Relaxed structures: PtCu3

In PtCu3, one Cu atom in 24 was replaced by Cr or Mo. All runs used one cell of 32 atoms, in which the atoms and the lattice relaxed.

Cr substituting for Cu in PtCu3 (Pm-3m), 1 in 24, spin-polarized, relaxed in r2SCAN:
{"group": "P4/mmm", "cell": {"a": 7.38, "c": 7.393}, "sites": [["Cr", "1a", 0, 0, 0], ["Cu", "1b", 0, 0, 0.5], ["Cu", "1c", 0.5, 0.5, 0], ["Cu", "1d", 0.5, 0.5, 0.5], ["Cu", "2e", 0, 0.5, 0.5], ["Cu", "2f", 0, 0.5, 0], ["Cu", "8s", 0, 0.2529, 0.2533], ["Cu", "8t", 0.2511, 0.5, 0.2496], ["Pt", "4j", 0.25, 0.25, 0], ["Pt", "4k", 0.2511, 0.2511, 0.5]]}

Cr substituting for Cu in PtCu3 (Pm-3m), 1 in 24, spin-polarized, relaxed in PBEsol:
{"group": "P4/mmm", "cell": {"a": 7.331, "c": 7.37}, "sites": [["Cr", "1a", 0, 0, 0], ["Cu", "1b", 0, 0, 0.5], ["Cu", "1c", 0.5, 0.5, 0], ["Cu", "1d", 0.5, 0.5, 0.5], ["Cu", "2e", 0, 0.5, 0.5], ["Cu", "2f", 0, 0.5, 0], ["Cu", "8s", 0, 0.2511, 0.253], ["Cu", "8t", 0.251, 0.5, 0.2488], ["Pt", "4j", 0.2485, 0.2485, 0], ["Pt", "4k", 0.2514, 0.2514, 0.5]]}

Cr substituting for Cu in PtCu3 (Pm-3m), 1 in 24, spin-polarized, relaxed in HSE06:
{"group": "P4/mmm", "cell": {"a": 7.436, "c": 7.462}, "sites": [["Cr", "1a", 0, 0, 0], ["Cu", "1b", 0, 0, 0.5], ["Cu", "1c", 0.5, 0.5, 0], ["Cu", "1d", 0.5, 0.5, 0.5], ["Cu", "2e", 0, 0.5, 0.5], ["Cu", "2f", 0, 0.5, 0], ["Cu", "8s", 0, 0.2537, 0.2535], ["Cu", "8t", 0.2512, 0.5, 0.25], ["Pt", "4j", 0.2504, 0.2504, 0], ["Pt", "4k", 0.2509, 0.2509, 0.5]]}

Mo substituting for Cu in PtCu3 (Pm-3m), 1 in 24, relaxed in r2SCAN:
{"group": "P4/mmm", "cell": {"a": 7.387, "c": 7.41}, "sites": [["Cu", "1b", 0, 0, 0.5], ["Cu", "1c", 0.5, 0.5, 0], ["Cu", "1d", 0.5, 0.5, 0.5], ["Cu", "2e", 0, 0.5, 0.5], ["Cu", "2f", 0, 0.5, 0], ["Cu", "8s", 0, 0.251, 0.2558], ["Cu", "8t", 0.2516, 0.5, 0.2483], ["Mo", "1a", 0, 0, 0], ["Pt", "4j", 0.2488, 0.2488, 0], ["Pt", "4k", 0.253, 0.253, 0.5]]}

Mo substituting for Cu in PtCu3 (Pm-3m), 1 in 24, relaxed in PBEsol:
{"group": "P4/mmm", "cell": {"a": 7.353, "c": 7.373}, "sites": [["Cu", "1b", 0, 0, 0.5], ["Cu", "1c", 0.5, 0.5, 0], ["Cu", "1d", 0.5, 0.5, 0.5], ["Cu", "2e", 0, 0.5, 0.5], ["Cu", "2f", 0, 0.5, 0], ["Cu", "8s", 0, 0.251, 0.2553], ["Cu", "8t", 0.2516, 0.5, 0.2484], ["Mo", "1a", 0, 0, 0], ["Pt", "4j", 0.2489, 0.2489, 0], ["Pt", "4k", 0.2528, 0.2528, 0.5]]}

Mo substituting for Cu in PtCu3 (Pm-3m), 1 in 24, relaxed in HSE06:
{"group": "P4/mmm", "cell": {"a": 7.42, "c": 7.499}, "sites": [["Cu", "1b", 0, 0, 0.5], ["Cu", "1c", 0.5, 0.5, 0], ["Cu", "1d", 0.5, 0.5, 0.5], ["Cu", "2e", 0, 0.5, 0.5], ["Cu", "2f", 0, 0.5, 0], ["Cu", "8s", 0, 0.2502, 0.2567], ["Cu", "8t", 0.2512, 0.5, 0.2476], ["Mo", "1a", 0, 0, 0], ["Pt", "4j", 0.2461, 0.2461, 0], ["Pt", "4k", 0.2535, 0.2535, 0.5]]}
